Relaxed structures: Cs2SnCl6

Films of Cs2SnCl6 with (111) faces were cut to different thicknesses. Each has the bulk's composition, and bare surfaces. The in-plane lattice was held at the bulk's, and all atoms relaxed.

The (111) surface of Cs2SnCl6 (Fm-3m), 6.2 Å film, relaxed in r2SCAN (our DFT code):
9
Lattice="7.4125 0 0 -3.7062 6.4194 0 0 0 16.1061" pbc="T T F"
Cl 3.706 0.127 6.644
Cl 1.963 3.146 6.644
Cl 5.45 3.146 6.644
Cs 0 0 6.673
Sn 3.706 2.14 8.053
Cs 0 4.28 9.433
Cl 1.963 1.133 9.462
Cl 5.45 1.133 9.462
Cl 3.706 4.153 9.462

The (111) surface of Cs2SnCl6 (Fm-3m), 6.2 Å film, relaxed in LDA (SIESTA):
9
Lattice="7.0882 0 0 -3.5441 6.1386 0 0 0 16.1061" pbc="T T F"
Cl 3.544 0.024 6.643
Cl 1.793 3.057 6.643
Cl 5.295 3.057 6.643
Cs 0 0 6.699
Sn 3.544 2.046 8.053
Cs 0 4.092 9.407
Cl 1.793 1.035 9.463
Cl 5.295 1.035 9.463
Cl 3.544 4.068 9.463

The (111) surface of Cs2SnCl6 (Fm-3m), 12.4 Å film, relaxed in r2SCAN (our DFT code):
18
Lattice="7.4125 0 0 -3.7062 6.4194 0 0 0 22.3184" pbc="T T F"
Cl 3.706 0.118 6.72
Cl 1.956 3.15 6.72
Cl 5.457 3.15 6.72
Cs 0 0 6.769
Sn 3.706 2.14 8.097
Cl 1.977 1.142 9.545
Cl 5.435 1.142 9.545
Cl 3.706 4.136 9.545
Cs 0 4.28 9.658
Cs 3.706 2.14 12.66
Cl 0 2.283 12.774
Cl -1.729 5.278 12.774
Cl 1.729 5.278 12.774
Sn 0 4.28 14.221
Cs 0 0 15.549
Cl -1.751 3.269 15.599
Cl 1.751 3.269 15.599
Cl 0 6.301 15.599

The (111) surface of Cs2SnCl6 (Fm-3m), 12.4 Å film, relaxed in LDA (SIESTA):
18
Lattice="7.0882 0 0 -3.5441 6.1386 0 0 0 22.3184" pbc="T T F"
Cl 3.544 0.013 6.849
Cl 1.783 3.063 6.849
Cl 5.305 3.063 6.849
Cs 0 0 6.932
Sn 3.544 2.046 8.225
Cl 1.811 1.045 9.681
Cl 5.278 1.045 9.681
Cl 3.544 4.048 9.681
Cs 0 4.092 9.726
Cs 3.544 2.046 12.593
Cl 0 2.091 12.638
Cl -1.733 5.093 12.638
Cl 1.733 5.093 12.638
Sn 0 4.092 14.093
Cs 0 0 15.386
Cl -1.761 3.076 15.469
Cl 1.761 3.076 15.469
Cl 0 6.125 15.469

The (111) surface of Cs2SnCl6 (Fm-3m), 18.6 Å film, relaxed in r2SCAN (our DFT code):
27
Lattice="7.4125 0 0 -3.7062 6.4194 0 0 0 28.5307" pbc="T T F"
Cs 0 0 6.85
Cl 3.706 0.119 6.799
Cl 1.956 3.15 6.799
Cl 5.456 3.15 6.799
Sn 3.706 2.14 8.177
Cl 1.978 1.142 9.625
Cl 5.435 1.142 9.625
Cl 3.706 4.136 9.625
Cs 0 4.28 9.733
Cs 3.706 2.14 12.747
Cl 0 2.275 12.849
Cl -1.736 5.282 12.849
Cl 1.736 5.282 12.849
Sn 0 4.28 14.265
Cl -1.736 3.277 15.682
Cl 1.736 3.277 15.682
Cl 0 6.284 15.682
Cs 0 0 15.783
Cs 0 4.28 18.797
Cl 1.728 0.998 18.906
Cl 5.684 0.998 18.906
Cl 3.706 4.424 18.906
Sn 0 0 20.354
Cl 0 2.021 21.732
Cs 3.706 2.14 21.681
Cl -1.956 5.409 21.732
Cl 1.956 5.409 21.732

The (111) surface of Cs2SnCl6 (Fm-3m), 18.6 Å film, relaxed in LDA (SIESTA):
27
Lattice="7.0882 0 0 -3.5441 6.1386 0 0 0 28.5307" pbc="T T F"
Cs 0 0 7.141
Cl 3.544 0.013 7.059
Cl 1.784 3.063 7.059
Cl 5.305 3.063 7.059
Sn 3.544 2.046 8.436
Cl 1.812 1.046 9.892
Cl 5.277 1.046 9.892
Cl 3.544 4.047 9.892
Cs 0 4.092 9.932
Cs 3.544 2.046 12.814
Cl 0 2.08 12.844
Cl -1.743 5.099 12.844
Cl 1.743 5.099 12.844
Sn 0 4.092 14.265
Cs 0 0 15.717
Cl -1.743 3.086 15.687
Cl 1.743 3.086 15.687
Cl 0 6.105 15.687
Cl 1.733 1 18.639
Cl 5.356 1 18.639
Cs 0 4.092 18.598
Cl 3.544 4.138 18.639
Sn 0 0 20.095
Cs 3.544 2.046 21.39
Cl 0 2.033 21.472
Cl -1.784 5.122 21.472
Cl 1.784 5.122 21.472
